CaNi2SnO6 (Amm2)

The starting structure is that of CaPbTi2O6 (Amm2), with Ti replaced by Ni, and Pb replaced by Sn.

VASP relaxed the atoms and the lattice in PBE+U, with PBE PAW potentials (O, Ca_pv, Ni_pv, Sn_d), a 520 eV cutoff, Gaussian smearing of 0.05 eV, U = 6.2 eV on Ni d and 6×4×4 k-points along the computed cell's own vectors. r2SCAN was run once at that geometry, with no U, from the same starting spins. The spins are collinear and spin–orbit coupling is left out, so no moment has an orbital part. An atom's moment is the part within a sphere round it, so the atoms' moments needn't add up to the cell's. In a test, such moments on V to Ni lay typically 0.2 to 0.4 μB from measured ordered moments. In a test, a search of spin orders like the one below ended with antiparallel spins for three in four known antiferromagnets, and with parallel ones for seven in eight ferromagnets.

Computing times, on virtual CPUs of a shared server
Method | k-points | Work | Runs | Total CPU time
PBE+U (VASP) | 6×4×4 | 1 cell of 10 atoms, relaxed | 16 | 5.4 h
r2SCAN (VASP) | 6×4×4 | 1 cell of 10 atoms, fixed geometry | 1 | 13 min
A total includes any relaxation, mostly from another method's geometry, and further runs for band edges, spin states, other properties or references, whose cells and meshes can differ.

A machine-learned potential finds that the relaxed structure, once disturbed, distorts and gains about 95 meV per atom or more. In a metal, r2SCAN tends to overstate moments. The PBE+U formation energy is against the pure elements, each relaxed by the same method but with no U on Ni. It includes the fitted corrections of Wang et al. (2021) that the Materials Project uses: −0.687 eV for each O and −2.541 eV for each Ni. In a test on known compounds, such values lay typically 0.05 eV per atom from measured enthalpies, and over 0.18 in one case of ten. It doesn't show whether the crystal is stable against other compounds.

Property | Method and value
Net spin moment of the 10-atom cell | PBE+U gives 1.95 μB, r2SCAN gives 1.80 μB
Formation energy | PBE+U gives −1.561 eV/atom
Volume | PBE+U gives 11.07 Å³ per atom

In PBE+U the state given has parallel spins, and no gap or one of under 0.1 eV. Its spins started with sizes of 1 μB on Ni. The crystal was first relaxed from a start with parallel spins, and two other patterns of signs were then tried at that geometry. The first state is the one given. The nearest other had antiparallel spins that cancel, and lay 80 meV per atom of Ni above it. An order that wasn't tried may lie lower. The relaxation kept the symmetry of the atoms and their starting spins. Any distortions of under 0.02 Å were then averaged out.

The crystal is orthorhombic (Amm2). Its 10-atom cell in extended XYZ format, in Å:
10
Lattice="3.8433 0 0 0 3.8579 3.7326 0 -3.8579 3.7326" pbc="T T T"
O 1.922 -2.503 3.817
O 1.922 2.503 3.817
O 0 1.698 2.178
O 0 -1.698 2.178
O 1.922 0 2.456
O 1.922 0 5.008
Ca 0 0 0.006
Ni 1.922 1.938 1.945
Ni 1.922 -1.938 1.945
Sn 0 0 3.465

Spin moments in μB, in the same order of atoms:
PBE+U: −0.28 −0.28 −0.08 −0.08 −0.07 −0.04 0.01 1.44 1.44 0.02
r2SCAN: −0.11 −0.11 0.00 0.00 0.02 0.04 0.01 1.00 1.00 −0.01